PbMn2F6 (P-31m)

This crystal was modelled from SrMn2F6 (P-31m) by replacing Sr by Pb.

PBEsol: plane-wave DFT (VASP), gave the structure
HSE06: hybrid DFT (VASP), at the PBEsol geometry
LDA+U: local-orbital DFT (SIESTA; U = 3.5 eV on Mn 3d), at the PBEsol geometry

Computing times, on virtual CPUs of a shared Intel Xeon server
Method | k-points | One run
PBEsol (VASP) | 6×6×5 | not given
LDA+U (SIESTA) | 6×6×5 | 40 s on 4 CPUs
mBJ (VASP) | 6×6×5 | not given
LMBJ (VASP) | 6×6×5 | not given
DD-r2SCANH (VASP) | 3×3×3 | not given
HSE06 (VASP) | 3×3×3 | not given
PBEsol+DMFT (w2dynamics) | 8×8×8 | not given
One run is the wall time to compute the 9-atom cell from scratch, at fixed geometry with those k-points, plus any analysis of its bands, orbitals and charges, which differs between methods. One run of DD-r2SCANH (VASP) leaves out the run for its permittivity. DMFT's k-points and times are for primitive cells, which can have fewer atoms, and one run covers its bands and all the iterations of its loop.

Spin-orbit coupling is left out of the properties listed below, though the crystal holds Pb. The formation energy's elemental references include antiferromagnetic fcc Mn. Bulk PbMn2F6 was computed with parallel spins. At its relaxed geometry under PBEsol, one antiparallel start ends within 15 meV per magnetic atom, so the true order is left open.

Method | Band gap (eV) | Formation energy (eV/atom) | Spin moment per atom (μB) | Volume per atom (Å³)
PBEsol | 1.93 | −2.285 | 1.11 | 15.31
HSE06 | 4.51 | n/a | 1.11 | n/a
LDA+U | 2.95 | n/a | 1.11 | n/a

In PBEsol the valence edge is mainly Mn d; the conduction edge is mainly Pb p and Mn s. In GPAW, PBEsol gives a band gap of 1.75 eV. The hybrid DD-r2SCANH in the program VASP disagrees on the band gap, giving 6.46 eV. Dynamical mean-field theory (PBEsol+DMFT in w2dynamics; U = 6.8 eV and J = 0.76 eV on Mn d; a static U of 12 eV on F p) describes the paramagnet at 600 K. Such results depend on U and J, and a gap is typically 0.6 eV off. The paramagnet is an insulator, whose states are 80% Mn d just below the gap and 0% just above. It has a gap of about 5.8 eV and unscreened d moments of up to 4.9 μB.

At 0 K, PBEsol finds no imaginary vibration at the zone centre.

The crystal is trigonal (P-31m). Its primitive cell in POSCAR format:
PbMn2F6
1.0
5.5518 0 0
-2.7759 4.808 0
0 0 5.1617
F Mn Pb
6 2 1
Direct
0.3592 0 0.2823
0.6408 0 0.7177
0 0.3592 0.2823
0 0.6408 0.7177
0.6408 0.6408 0.2823
0.3592 0.3592 0.7177
0.3333 0.6667 0.5
0.6667 0.3333 0.5
0 0 0